Eu2Au4ZnGaIn2 (C222)

Eu2Au4ZnGaIn2 was built from BaAu2ZnIn (I-4m2) by replacing 50% of the Zn by Ga in an ordered pattern, then replacing Ba by Eu.

Method
The geometry is from PBEsol (our DFT code, 420 eV cutoff) under symmetry constraints. Values from the hybrid HSE06 (our DFT code) and the machine-learned potential MACE-MPA-0 follow a separate relaxation.

Computing times, on virtual CPUs of a shared AMD EPYC server
Method | k-points | One run
PBEsol (our DFT code) | 6×5×6 | 3 min on 1 CPU
r2SCAN (our DFT code) | 6×5×6 | 2.5 min on 2 CPUs
HSE06 (our DFT code) | 6×5×6 | 1.9 min on 16 CPUs
HISS (our DFT code) | 6×5×6 | 1.8 min on 16 CPUs
MACE-MPA-0 | n/a | under 1 s on 1 CPU
One run is the wall time to compute the 10-atom cell from scratch, at fixed geometry with those k-points, plus any analysis of its bands, orbitals and charges, which differs between methods.

PBEsol: Without U the 4f levels lie too near the Fermi level. HSE06: An open 4f shell can settle in one of several states, which need not be the lowest. HSE06 tends to make a metal's bands too wide and its moments too large, so a GGA is often nearer to measurement. The density of states is a broadened average over interpolated bands, and can be 20% or more from the value at the Fermi level itself. Bulk Eu2Au4ZnGaIn2 was computed with parallel spins. At its relaxed geometry under PBEsol, the lower of two antiparallel starts ends within 15 meV per magnetic atom, so the true order is left open.

Structure
The crystal is orthorhombic, C222 (No. 21), with a = 5.933 Å, b = 12.326 Å, c = 5.964 Å. Its sites are Ga 2c (0, 1/2, 1/2); Zn 2a (0, 0, 0); In 2d (0, 0, 1/2), 2b (0, 1/2, 0); Eu 4k (1/4, 3/4, 0.248); Au 8l (0.252, 0.1408, 0.251).

Properties
Property | Method and value
Formation energy (eV/atom) | PBEsol gives −0.547, HSE06 gives −0.539, MACE-MPA-0 gives −0.543
Spin moment per atom (μB) | PBEsol gives 1.38, HSE06 gives 1.43
Volume per atom (Å³) | PBEsol gives 21.81, HSE06 gives 23.25, MACE-MPA-0 gives 23.24
Density of states at E_F (states/eV per atom) | PBEsol gives 1.24, HSE06 gives 0.42

It has no band gap in PBEsol, and the states at the Fermi level are mainly Eu f. It has none in HSE06 or HISS either. In VASP, PBEsol gives a density of states at E_F of 1.34 states/eV per atom.

Stability
At 0 K, PBEsol finds almost no stiffness against one strain, though r2SCAN in our DFT code finds no imaginary vibration at the zone centre.